Tetragonal Co4IrNiAl6 from first principles

Co4IrNiAl6 was derived from Ru4IrNiAl6 (P4mm; itself made from RuAl by substitution) by replacing Ru by Co.

How was it computed?
Our DFT code relaxed the cell in r2SCAN, with our DFT code's soft PAW datasets, plane waves to 500 eV, Gaussian smearing of 0.1 eV. That geometry also served for the hybrid HSE06 (our DFT code). A copy was also relaxed with PBEsol (our DFT code).

Computing times, on virtual CPUs of a shared AMD EPYC server
Method | k-points | One run
r2SCAN (our DFT code) | 11×11×2 | 99 s on 2 CPUs
r2SCAN (VASP) | 11×11×2 | not given
PBEsol (our DFT code) | 11×11×2 | 87 s on 1 CPU
r2SCAN+rVV10 (our DFT code) | 11×11×2 | 2.3 min on 1 CPU
HSE06 (our DFT code) | 10×10×2 | 94 s on 8 CPUs
HISS (our DFT code) | 10×10×2 | 92 s on 8 CPUs
One run is the wall time to compute the 12-atom cell from scratch, at fixed geometry with those k-points, plus any analysis of its bands, orbitals and charges, which differs between methods.

r2SCAN tends to overstate a metal's moments. HSE06 tends to make a metal's bands too wide and its moments too large, so a GGA is often nearer to measurement. The density of states is a broadened average over interpolated bands, and can be 20% or more from the value at the Fermi level itself. Bulk Co4IrNiAl6 was computed with parallel spins. At its relaxed geometry under PBEsol, one antiparallel start ends within 15 meV per magnetic atom, so the true order is left open. That test may not hold for r2SCAN, which finds much larger moments.

Where are the atoms?
Tetragonal, P4mm (No. 99), with a = 2.883 Å, c = 17.080 Å
Al 1a (0, 0, 0.9906), 1a (0, 0, 0.1744), 1a (0, 0, 0.3360), 1a (0, 0, 0.5041), 1a (0, 0, 0.6660), 1a (0, 0, 0.8287)
Ni 1b (1/2, 1/2, 0.4206)
Co 1b (1/2, 1/2, 0.2557), 1b (1/2, 1/2, 0.5841), 1b (1/2, 1/2, 0.7475), 1b (1/2, 1/2, 0.9102)
Ir 1b (1/2, 1/2, 0.0821)

What does the calculation predict?
Property | Method and value
Formation energy (eV/atom) | PBEsol gives −0.669
Spin moment per atom (μB) | HSE06 gives 0.25, PBEsol gives 0.04
Volume per atom (Å³) | PBEsol gives 11.72
Density of states within 0.4 eV of E_F (states/eV per atom) | HSE06 gives 0.28, PBEsol gives 0.47

What is known of its stability?
At 0 K, the machine-learned potential SevenNet-l3i5 finds no imaginary vibration in a supercell of 48 atoms.